Relaxed structures: Fe4Co

The amount of Mn in Fe4Co was varied, by putting it in place of one Co atom in cells of 35 and 20 atoms. In each cell the atoms and the lattice relaxed.

Fe4Co (R-3m), spin-polarized, relaxed in PBE (VASP):
{"group": "R-3m", "cell": {"a": 4.028, "c": 12.345}, "sites": [["Co", "3b", 0, 0, 0.5], ["Fe", "6c", 0, 0, 0.1004], ["Fe", "6c", 0, 0, 0.3017]]}

Mn substituting for Co in Fe4Co (R-3m), 14.3% Mn, spin-polarized, relaxed in PBE (VASP):
{"group": "R-3", "cell": {"a": 10.642, "c": 12.318}, "sites": [["Co", "18f", 0.0474, 0.238, 0.1668], ["Fe", "6c", 0, 0, 0.1008], ["Fe", "6c", 0, 0, 0.3024], ["Fe", "18f", 0.0468, 0.2382, 0.9683], ["Fe", "18f", 0.0476, 0.2372, 0.5661], ["Fe", "18f", 0.0477, 0.238, 0.767], ["Fe", "18f", 0.0478, 0.238, 0.3655], ["Mn", "3b", 0, 0, 0.5]]}

Mn substituting for Co in Fe4Co (R-3m), 25% Mn, spin-polarized, relaxed in PBE (VASP):
{"group": "R-3m", "cell": {"a": 8.029, "c": 12.301}, "sites": [["Co", "9d", 0, 0.5, 0.5], ["Fe", "6c", 0, 0, 0.1008], ["Fe", "6c", 0, 0, 0.3013], ["Fe", "18h", 0, 0.5, 0.6987], ["Fe", "18h", 0.0011, 0.5006, 0.1004], ["Mn", "3b", 0, 0, 0.5]]}
